Relaxed structures: PdNiSi2

The amount of C in PdNiSi2 was varied, by putting it in place of one Si atom (next to 2 Ni, 4 Pd and 4 Si) in cells of 32, 16 and 8 atoms. In each cell the atoms and the lattice relaxed.

PdNiSi2 (Pmm2), relaxed in LDA (Quantum ESPRESSO):
{"group": "Pmm2", "cell": {"a": 3.184, "b": 3.217, "c": 4.85}, "sites": [["Ni", "1a", 0, 0, 0.3268], ["Pd", "1d", 0.5, 0.5, 0.6548], ["Si", "1a", 0, 0, 0.8548], ["Si", "1d", 0.5, 0.5, 0.1636]]}

C substituting for Si (next to 2 Ni, 4 Pd and 4 Si) in PdNiSi2 (Pmm2), 6.25% C, relaxed in r2SCAN (VASP):
{"group": "Fmm2", "cell": {"a": 12.788, "b": 12.794, "c": 9.942}, "sites": [["C", "4a", 0, 0, 0.9783], ["Ni", "4a", 0, 0, 0.3458], ["Ni", "4a", 0, 0, 0.7828], ["Ni", "8b", 0.25, 0.25, 0.3446], ["Ni", "8c", 0, 0.2487, 0.8441], ["Ni", "8d", 0.2487, 0, 0.8441], ["Pd", "16e", 0.1268, 0.1268, 0.1776], ["Pd", "16e", 0.1303, 0.1304, 0.6753], ["Si", "4a", 0, 0, 0.5647], ["Si", "8b", 0.25, 0.25, 0.0698], ["Si", "8c", 0, 0.2482, 0.077], ["Si", "8d", 0.2482, 0, 0.077], ["Si", "16e", 0.1088, 0.1088, 0.9286], ["Si", "16e", 0.1263, 0.1263, 0.4223]]}

C substituting for Si (next to 2 Ni, 4 Pd and 4 Si) in PdNiSi2 (Pmm2), 6.25% C, relaxed in PBEsol (VASP):
{"group": "Fmm2", "cell": {"a": 12.721, "b": 12.725, "c": 9.909}, "sites": [["C", "4a", 0, 0, 0.9835], ["Ni", "4a", 0, 0, 0.346], ["Ni", "4a", 0, 0, 0.7882], ["Ni", "8b", 0.25, 0.25, 0.3427], ["Ni", "8c", 0, 0.2491, 0.8424], ["Ni", "8d", 0.2491, 0, 0.8424], ["Pd", "16e", 0.1245, 0.1245, 0.177], ["Pd", "16e", 0.1296, 0.1296, 0.676], ["Si", "4a", 0, 0, 0.5672], ["Si", "8b", 0.25, 0.25, 0.0712], ["Si", "8c", 0, 0.2489, 0.077], ["Si", "8d", 0.2489, 0, 0.077], ["Si", "16e", 0.1113, 0.1113, 0.9277], ["Si", "16e", 0.1262, 0.1262, 0.4218]]}

C substituting for Si (next to 2 Ni, 4 Pd and 4 Si) in PdNiSi2 (Pmm2), 12.5% C, relaxed in r2SCAN (VASP):
16
Lattice="0 6.5158 0.0148 -6.3186 0 0 3.1593 3.2699 4.9233" pbc="T T T"
Si -0.012 3.059 0.827
Si -3.171 6.51 0.793
Si -3.171 3.439 0.867
Pd -4.949 5.063 1.71
Pd -1.393 5.063 1.71
Pd -4.665 1.643 1.786
Pd -1.677 1.643 1.786
Ni -3.171 3.691 3.247
Ni -0.012 3.18 3.379
Ni -3.171 6.387 3.392
Ni -0.012 6.641 3.516
Si -1.482 4.934 4.2
Si 1.459 4.934 4.2
Si -1.694 8.157 4.187
Si 1.67 8.157 4.187
C -3.171 9.112 4.847

C substituting for Si (next to 2 Ni, 4 Pd and 4 Si) in PdNiSi2 (Pmm2), 12.5% C, relaxed in PBEsol (VASP):
16
Lattice="0 6.4413 0.0329 -6.2934 0 0 3.1467 3.2462 4.9272" pbc="T T T"
C -0.012 5.821 0.03
Si -0.012 3.03 0.835
Si -3.158 6.426 0.803
Si -3.158 3.401 0.874
Pd -4.941 5.023 1.721
Pd -1.376 5.023 1.721
Pd -4.638 1.621 1.786
Pd -1.679 1.621 1.786
Ni -3.158 3.628 3.24
Ni -0.012 3.136 3.369
Ni -3.158 6.318 3.395
Ni -0.012 6.598 3.526
Si -1.481 4.874 4.207
Si 1.458 4.874 4.207
Si -1.72 8.082 4.191
Si 1.697 8.082 4.191

C substituting for Si (next to 2 Ni, 4 Pd and 4 Si) in PdNiSi2 (Pmm2), 25% C, relaxed in r2SCAN (VASP):
8
Lattice="-2.8357 3.5781 0.0564 2.8357 3.5781 0.0564 0 -3.6684 -5.0087" pbc="T T T"
C 0.021 2.527 -4.786
Si 0.021 0.048 -4.093
Pd -1.372 1.928 -3.166
Pd 1.413 1.928 -3.166
Ni 0.021 0.139 -1.569
Ni 0.021 3.597 -1.394
Si -1.354 1.826 -0.762
Si 1.395 1.826 -0.762

C substituting for Si (next to 2 Ni, 4 Pd and 4 Si) in PdNiSi2 (Pmm2), 25% C, relaxed in PBEsol (VASP):
8
Lattice="-2.8084 3.5654 0.0657 2.8084 3.5654 0.0657 0 -3.6689 -4.9872" pbc="T T T"
C 0.021 2.553 -4.712
Si 0.021 0.032 -4.08
Pd -1.357 1.907 -3.142
Pd 1.398 1.907 -3.142
Ni 0.021 0.115 -1.562
Ni 0.021 3.593 -1.413
Si -1.344 1.804 -0.743
Si 1.385 1.804 -0.743

C substituting for Si (next to 2 Ni, 4 Pd and 4 Si) in PdNiSi2 (Pmm2), 25% C, relaxed in LDA (Quantum ESPRESSO):
8
Lattice="-2.7832 3.5444 0.061 2.7832 3.5444 0.061 0 -3.6413 -4.9453" pbc="T T T"
C 0.02 2.542 -4.694
Si 0.02 0.036 -4.041
Pd -1.346 1.901 -3.118
Pd 1.387 1.901 -3.118
Ni 0.02 0.124 -1.549
Ni 0.02 3.57 -1.4
Si -1.332 1.793 -0.743
Si 1.373 1.793 -0.743
